Relaxed structures: Cs2AgInBr6

In Cs2AgInBr6, every In atom was replaced by Al, Ga or Sb. Each began in the structure of Cs2AgInBr6, and the atoms and the lattice relaxed within its symmetry.

Cs2AgInBr6 (Fm-3m), relaxed in PBE (GPAW):
{"group": "Fm-3m", "cell": {"a": 11.211}, "sites": [["Ag", "4b", 0, 0, 0.5], ["Br", "24e", 0, 0, 0.244], ["Cs", "8c", 0.25, 0.25, 0.25], ["In", "4a", 0, 0, 0]]}

Cs2AgInBr6 (Fm-3m), relaxed in PBE+D3 (CP2K):
{"group": "Fm-3m", "cell": {"a": 11.166}, "sites": [["Ag", "4b", 0, 0, 0.5], ["Br", "24e", 0, 0, 0.2446], ["Cs", "8c", 0.25, 0.25, 0.25], ["In", "4a", 0, 0, 0]]}

Cs2AgAlBr6 (Fm-3m), relaxed in PBE (GPAW):
{"group": "Fm-3m", "cell": {"a": 10.943}, "sites": [["Ag", "4b", 0, 0, 0.5], ["Al", "4a", 0, 0, 0], ["Br", "24e", 0, 0, 0.2337], ["Cs", "8c", 0.25, 0.25, 0.25]]}

Cs2AgAlBr6 (Fm-3m), relaxed in LDA (VASP):
{"group": "Fm-3m", "cell": {"a": 10.472}, "sites": [["Ag", "4b", 0, 0, 0.5], ["Al", "4a", 0, 0, 0], ["Br", "24e", 0, 0, 0.2385], ["Cs", "8c", 0.25, 0.25, 0.25]]}

Cs2AgGaBr6 (Fm-3m), unstable to distortion according to a learned potential, relaxed in PBE (GPAW):
{"group": "Fm-3m", "cell": {"a": 10.982}, "sites": [["Ag", "4b", 0, 0, 0.5], ["Br", "24e", 0, 0, 0.238], ["Cs", "8c", 0.25, 0.25, 0.25], ["Ga", "4a", 0, 0, 0]]}

Cs2AgGaBr6 (Fm-3m), unstable to distortion according to a learned potential, relaxed in LDA (VASP):
{"group": "Fm-3m", "cell": {"a": 10.503}, "sites": [["Ag", "4b", 0, 0, 0.5], ["Br", "24e", 0, 0, 0.2417], ["Cs", "8c", 0.25, 0.25, 0.25], ["Ga", "4a", 0, 0, 0]]}

Cs2AgSbBr6 (Fm-3m), relaxed in PBE (GPAW):
{"group": "Fm-3m", "cell": {"a": 11.373}, "sites": [["Ag", "4b", 0, 0, 0.5], ["Br", "24e", 0, 0, 0.2487], ["Cs", "8c", 0.25, 0.25, 0.25], ["Sb", "4a", 0, 0, 0]]}

Cs2AgSbBr6 (Fm-3m), relaxed in LDA (VASP):
{"group": "Fm-3m", "cell": {"a": 10.906}, "sites": [["Ag", "4b", 0, 0, 0.5], ["Br", "24e", 0, 0, 0.253], ["Cs", "8c", 0.25, 0.25, 0.25], ["Sb", "4a", 0, 0, 0]]}

Cs2AgSbBr6 (Fm-3m), relaxed in PBE+D3 (CP2K):
{"group": "Fm-3m", "cell": {"a": 11.321}, "sites": [["Ag", "4b", 0, 0, 0.5], ["Br", "24e", 0, 0, 0.2502], ["Cs", "8c", 0.25, 0.25, 0.25], ["Sb", "4a", 0, 0, 0]]}

Cs2AgGaBr6 (Fm-3m), held on the lattice of Cs2AgInBr6, relaxed in PBE (GPAW):
{"group": "Fm-3m", "cell": {"a": 11.211}, "sites": [["Ag", "4b", 0, 0, 0.5], ["Br", "24e", 0, 0, 0.2351], ["Cs", "8c", 0.25, 0.25, 0.25], ["Ga", "4a", 0, 0, 0]]}

Cs2AgGaBr6 (Fm-3m), held on the lattice of Cs2AgInBr6, relaxed in LDA (VASP):
{"group": "Fm-3m", "cell": {"a": 10.734}, "sites": [["Ag", "4b", 0, 0, 0.5], ["Br", "24e", 0, 0, 0.2402], ["Cs", "8c", 0.25, 0.25, 0.25], ["Ga", "4a", 0, 0, 0]]}
